Relaxed structures: Co8Ni3

In Co8Ni3, a fraction x of the Ni atoms was replaced by Pt. Every composition used one cell of 11 atoms with 3 of these sites, and the atoms and the lattice relaxed.

Co8Ni3 (C2/m), spin-polarized, relaxed in r2SCAN:
{"group": "C2/m", "cell": {"a": 7.753, "b": 3.535, "c": 8.901, "beta": 105.81}, "sites": [["Co", "4i", 0.0465, 0.5, 0.8181], ["Co", "4i", 0.1372, 0.5, 0.4547], ["Co", "4i", 0.1818, 0, 0.2734], ["Co", "4i", 0.2273, 0.5, 0.0912], ["Ni", "2a", 0, 0, 0], ["Ni", "4i", 0.0903, 0, 0.6353]]}

Co8Ni3 (C2/m), spin-polarized, relaxed in PBEsol:
{"group": "C2/m", "cell": {"a": 7.709, "b": 3.486, "c": 8.842, "beta": 105.57}, "sites": [["Co", "4i", 0.0461, 0.5, 0.8182], ["Co", "4i", 0.1372, 0.5, 0.455], ["Co", "4i", 0.1814, 0, 0.2741], ["Co", "4i", 0.2271, 0.5, 0.0904], ["Ni", "2a", 0, 0, 0], ["Ni", "4i", 0.0914, 0, 0.6373]]}

Co8Ni2Pt (C2/m), spin-polarized, relaxed in PBEsol:
{"group": "C2/m", "cell": {"a": 7.854, "b": 3.534, "c": 8.959, "beta": 105.34}, "sites": [["Co", "4i", 0.0481, 0.5, 0.8089], ["Co", "4i", 0.1362, 0.5, 0.4548], ["Co", "4i", 0.1832, 0, 0.2818], ["Co", "4i", 0.2308, 0.5, 0.0995], ["Ni", "4i", 0.0921, 0, 0.6333], ["Pt", "2a", 0, 0, 0]]}

Co8NiPt2 (Cm), spin-polarized, relaxed in PBEsol:
{"group": "Cm", "cell": {"a": 7.97, "b": 3.579, "c": 9.103, "beta": 105.47}, "sites": [["Co", "2a", 0.0486, 0.5, 0.8101], ["Co", "2a", 0.1399, 0.5, 0.4628], ["Co", "2a", 0.1805, 0, 0.2739], ["Co", "2a", 0.2289, 0.5, 0.0903], ["Co", "2a", 0.2707, 0, 0.9015], ["Co", "2a", 0.3145, 0.5, 0.7218], ["Co", "2a", 0.3604, 0, 0.5543], ["Co", "2a", 0.4544, 0, 0.1818], ["Ni", "2a", 0.0926, 0, 0.6407], ["Pt", "2a", 0.001, 0, 0.9964], ["Pt", "2a", 0.4085, 0.5, 0.3665]]}

Co8Pt3 (C2/m), spin-polarized, relaxed in r2SCAN:
{"group": "C2/m", "cell": {"a": 8.158, "b": 3.668, "c": 9.328, "beta": 105.64}, "sites": [["Co", "4i", 0.045, 0.5, 0.8191], ["Co", "4i", 0.1439, 0.5, 0.4538], ["Co", "4i", 0.183, 0, 0.2716], ["Co", "4i", 0.2273, 0.5, 0.0894], ["Pt", "2a", 0, 0, 0], ["Pt", "4i", 0.0913, 0, 0.6413]]}
